Computed properties of La3Ag (P4/mmm)

La3Ag was built from La3Cu (P4/mmm) by replacing Cu by Ag.

How was it computed?
Our DFT code relaxed the cell in r2SCAN, with our DFT code's soft PAW datasets, plane waves to 500 eV, Gaussian smearing of 0.1 eV. A copy was also relaxed with PBEsol (our DFT code).

Computing times, on virtual CPUs of a shared AMD EPYC server
Method | k-points | One run
r2SCAN (our DFT code) | 10×10×4 | 42 s on 1 CPU
PBEsol (our DFT code) | 10×10×4 | 20 s on 1 CPU
r2SCAN+D4 (our DFT code) | 10×10×4 | 25 s on 1 CPU
rMS-RPBEl (VASP) | 10×10×4 | not given
HSE06 (our DFT code) | 8×8×3 | 36 s on 2 CPUs
One run is the wall time to compute the 4-atom cell from scratch, at fixed geometry with those k-points, plus any analysis of its bands, orbitals and charges, which differs between methods.

The plasma energy is the unscreened one, from the bands' slopes on the Fermi surface, which was sampled on a fine grid of its own, and not on the k-mesh. It is not the plasmon's energy, which is shifted by transitions between bands. Among metals that have been measured, Drude fits to optical data mostly come within 10% of such values for simple and noble metals. They are up to about 40% lower for transition metals and their compounds, and lower still for strongly correlated ones. The mean over directions is a root mean square. The product ρλ of resistivity and mean free path follows from the Fermi surface alone, which was sampled on a fine grid of its own, and not on the k-mesh. It assumes one mean free path λ for all electrons, and gives neither ρ nor λ by itself. The smaller it is, the less resistivity a thin film's or wire's surfaces add. As a guide to real films it is rough: among metals that have been measured, fits to resistivity against thickness match it for some, and are larger for most, at times tenfold. The mean over directions is a harmonic one, and can be far from the value in any one direction: here the values in the basal plane and along c differ by a factor of up to 1.6.

Where are the atoms?
The crystal is tetragonal (P4/mmm). Its primitive cell in fractional coordinates:
a, b, c = 3.803, 3.803, 8.818 Å; α, β, γ = 90°, 90°, 90°
Ag 0 0 0.5
La 0 0 0
La 0.5 0.5 0.2845
La 0.5 0.5 0.7155

What is known of its stability?
At 0 K, PBEsol finds an imaginary vibration in a supercell of 128 atoms, which may only come from too few k-points.

What does the calculation predict?
Formation energy (eV/atom): r2SCAN gives −0.122, PBEsol gives −0.115
Volume per atom (Å³): r2SCAN gives 31.89, PBEsol gives 29.76
Drude plasma energy (mean over directions), in eV: r2SCAN gives 4.30, PBEsol gives 4.59
Resistivity times mean free path, ρλ (mean over directions), in 10⁻¹⁶ Ω m²: r2SCAN gives 11.4, PBEsol gives 10.7

It has no band gap in r2SCAN, and the states at the Fermi level are mainly La d. It has none in HSE06 either.